InAl2GaN3Sb (P1)

This crystal was built from InGa3As3Sb (Cm; itself made from GaAs by substitution) by replacing 66.7% of the Ga by Al in an ordered pattern, then rearranging the Al and Ga atoms into a pattern of space group P1, then replacing As by N.

Structure relaxed by r2SCAN in our DFT code. Relaxed separately: PBEsol (our DFT code) and the machine-learned potential SevenNet-l3i5.

Computing times, on virtual CPUs of a shared Intel Xeon (Granite Rapids) server
Method | k-points | One run
r2SCAN (our DFT code) | 5×5×5 | 2.3 min on 6 CPUs
r2SCAN (VASP) | 5×5×5 | not given
PBEsol (our DFT code) | 5×5×5 | 4 min on 2 CPUs
SCAN (VASP) | 5×5×5 | not given
HSE06 (VASP) | 3×3×3 | not given
SevenNet-l3i5 | n/a | under 1 s on 1 CPU
One run is the wall time to compute the 16-atom cell from scratch, at fixed geometry with those k-points, plus any analysis of its bands, orbitals and charges, which differs between methods.

The density of states is a broadened average over interpolated bands, and can be 20% or more from the value at the Fermi level itself.

Triclinic, P1 (No. 1), with a = 6.414 Å, b = 6.524 Å, c = 7.074 Å, α = 117.5°, β = 92.4°, γ = 104.7°
Al (0.898, 0.971, 0.995), (0.531, 0.482, 0.701), (0.572, 0.552, 0.315), (0.565, 0.044, 0.308)
Ga (0.909, 0.480, 0.003), (0.528, 0.986, 0.707)
N (0.826, 0.627, 0.834), (0.838, 0.121, 0.832), (0.439, 0.630, 0.552), (0.439, 0.141, 0.551), (0.871, 0.626, 0.316), (0.858, 0.109, 0.290)
In (0.035, 0.507, 0.515), (0.032, 0.026, 0.518)
Sb (0.330, 0.101, 0.032), (0.332, 0.597, 0.031)

Property | Method and value
Formation energy (eV/atom) | r2SCAN gives −0.421, PBEsol gives −0.346, SevenNet-l3i5 gives −0.285
Volume per atom (Å³) | r2SCAN gives 15.61, PBEsol gives 15.46, SevenNet-l3i5 gives 16.32
Bulk modulus (GPa) | SevenNet-l3i5 gives 62
Density of states within 0.4 eV of E_F (states/eV per atom) | r2SCAN gives 0.13, PBEsol gives 0.15

It has no band gap in r2SCAN.

At 0 K, SevenNet-l3i5 finds no imaginary vibration in a supercell of 32 atoms.